Relaxed structures: Hf5Ge3

Biaxial strain was applied to Hf5Ge3 in the (0001) plane. Positive strain is tensile. The atoms and the rest of the lattice relaxed, so that the only stress is the imposed one.

Hf5Ge3 (P63/mcm), relaxed in r2SCAN (VASP):
{"group": "P6_3/mcm", "cell": {"a": 7.943, "c": 5.524}, "sites": [["Ge", "6g", 0, 0.3891, 0.75], ["Hf", "4d", "1/3", "2/3", 0], ["Hf", "6g", 0, 0.2529, 0.25]]}

Hf5Ge3 (P63/mcm), relaxed in PBEsol (VASP):
{"group": "P6_3/mcm", "cell": {"a": 7.9, "c": 5.484}, "sites": [["Ge", "6g", 0, 0.3901, 0.75], ["Hf", "4d", "1/3", "2/3", 0], ["Hf", "6g", 0, 0.2519, 0.25]]}

Hf5Ge3 (P63/mcm), -0.5% biaxial strain in the (0001) plane, relaxed in r2SCAN (VASP):
{"group": "P6_3/mcm", "cell": {"a": 7.903, "c": 5.536}, "sites": [["Ge", "6g", 0, 0.3895, 0.75], ["Hf", "4d", "1/3", "2/3", 0], ["Hf", "6g", 0, 0.2526, 0.25]]}

Hf5Ge3 (P63/mcm), -0.5% biaxial strain in the (0001) plane, relaxed in PBEsol (VASP):
{"group": "P6_3/mcm", "cell": {"a": 7.861, "c": 5.496}, "sites": [["Ge", "6g", 0, 0.3905, 0.75], ["Hf", "4d", "1/3", "2/3", 0], ["Hf", "6g", 0, 0.2515, 0.25]]}

Hf5Ge3 (P63/mcm), -1% biaxial strain in the (0001) plane, relaxed in r2SCAN (VASP):
{"group": "P6_3/mcm", "cell": {"a": 7.864, "c": 5.549}, "sites": [["Ge", "6g", 0, 0.3899, 0.75], ["Hf", "4d", "1/3", "2/3", 0], ["Hf", "6g", 0, 0.2522, 0.25]]}

Hf5Ge3 (P63/mcm), -1% biaxial strain in the (0001) plane, relaxed in PBEsol (VASP):
{"group": "P6_3/mcm", "cell": {"a": 7.821, "c": 5.509}, "sites": [["Ge", "6g", 0, 0.3909, 0.75], ["Hf", "4d", "1/3", "2/3", 0], ["Hf", "6g", 0, 0.2512, 0.25]]}

Hf5Ge3 (P63/mcm), -1.5% biaxial strain in the (0001) plane, relaxed in r2SCAN (VASP):
{"group": "P6_3/mcm", "cell": {"a": 7.824, "c": 5.562}, "sites": [["Ge", "6g", 0, 0.3903, 0.75], ["Hf", "4d", "1/3", "2/3", 0], ["Hf", "6g", 0, 0.2519, 0.25]]}

Hf5Ge3 (P63/mcm), -1.5% biaxial strain in the (0001) plane, relaxed in PBEsol (VASP):
{"group": "P6_3/mcm", "cell": {"a": 7.782, "c": 5.523}, "sites": [["Ge", "6g", 0, 0.3913, 0.75], ["Hf", "4d", "1/3", "2/3", 0], ["Hf", "6g", 0, 0.2508, 0.25]]}

Hf5Ge3 (P63/mcm), -1.5% biaxial strain in the (0001) plane, other dimensions held, relaxed in r2SCAN (VASP):
{"group": "P6_3/mcm", "cell": {"a": 7.824, "c": 5.523}, "sites": [["Ge", "6g", 0, 0.3903, 0.75], ["Hf", "4d", "1/3", "2/3", 0], ["Hf", "6g", 0, 0.2516, 0.25]]}

Hf5Ge3 (P63/mcm), -1.5% biaxial strain in the (0001) plane, other dimensions held, relaxed in PBEsol (VASP):
{"group": "P6_3/mcm", "cell": {"a": 7.782, "c": 5.484}, "sites": [["Ge", "6g", 0, 0.3912, 0.75], ["Hf", "4d", "1/3", "2/3", 0], ["Hf", "6g", 0, 0.2505, 0.25]]}
